Computed properties of Rb4K4Ag4AsP3 (Cm)

This crystal was modelled from RbKAgP (P21/m) by replacing 25% of the P by As in an ordered pattern.

Structure relaxed by HSE06 in the program VASP. Relaxed separately: r2SCAN (VASP) and the machine-learned potential PET-OMAD-S+D3(BJ).

Computing times, on virtual CPUs of a shared Intel Xeon server
Method | k-points | One run
HSE06 (VASP) | 2×2×2 | 6.8 min on 16 CPUs
r2SCAN (VASP) | 4×3×3 | 5 min on 4 CPUs
CAM-B3LYP (VASP) | 2×2×2 | 6.5 min on 16 CPUs
PET-OMAD-S+D3(BJ) | n/a | under 1 s on 1 CPU
One run is the wall time to compute the 16-atom cell from scratch, at fixed geometry with those k-points, plus any analysis of its bands, orbitals and charges, which differs between methods. Semilocal runs correct the energies, forces and stresses of HSE06 (VASP) for a coarse k-mesh, and a single run's time leaves them out.

The formation energy's elemental references include orthorhombic P. The HSE06 k-mesh is coarse, which can put its gap about 0.05 eV off.

The crystal is monoclinic (Cm). Its primitive cell in extended XYZ format, in Å:
16
Lattice="4.7082 0 6.3232 -6.3444 6.1137 0.0248 -6.3444 -6.1137 0.0248" pbc="T T T"
As -5.254 -1.528 1.668
P -5.287 4.585 1.632
P -2.709 -4.614 4.726
P -2.709 1.557 4.726
K -1.978 -1.528 3.055
K -8.357 -1.528 3.093
K 0.356 1.511 3.309
K -5.989 1.546 3.333
Rb -4.746 -1.528 5.195
Rb 1.604 -1.528 5.13
Rb -9.564 1.511 1.238
Rb -3.22 1.546 1.213
Ag -1.65 -3.085 6.309
Ag -1.639 3.064 6.347
Ag -1.639 6.106 6.347
Ag -1.65 0.028 6.309

Property | Method and value
Band gap (eV) | HSE06 gives 1.84, r2SCAN gives 1.46
Formation energy (eV/atom) | HSE06 gives −0.371, r2SCAN gives −0.442, PET-OMAD-S+D3(BJ) gives −0.344
Volume per atom (Å³) | HSE06 gives 30.75, r2SCAN gives 30.11, PET-OMAD-S+D3(BJ) gives 26.97
Bulk modulus (GPa) | PET-OMAD-S+D3(BJ) gives 28

In HSE06 the valence edge is mainly P p and Ag d. CAM-B3LYP typically makes a semiconductor's gap 2.5 eV too wide. The hybrid CAM-B3LYP in the program VASP disagrees on the band gap, giving 4.24 eV.

At 0 K, PET-OMAD-S+D3(BJ) finds no imaginary vibration at the zone centre.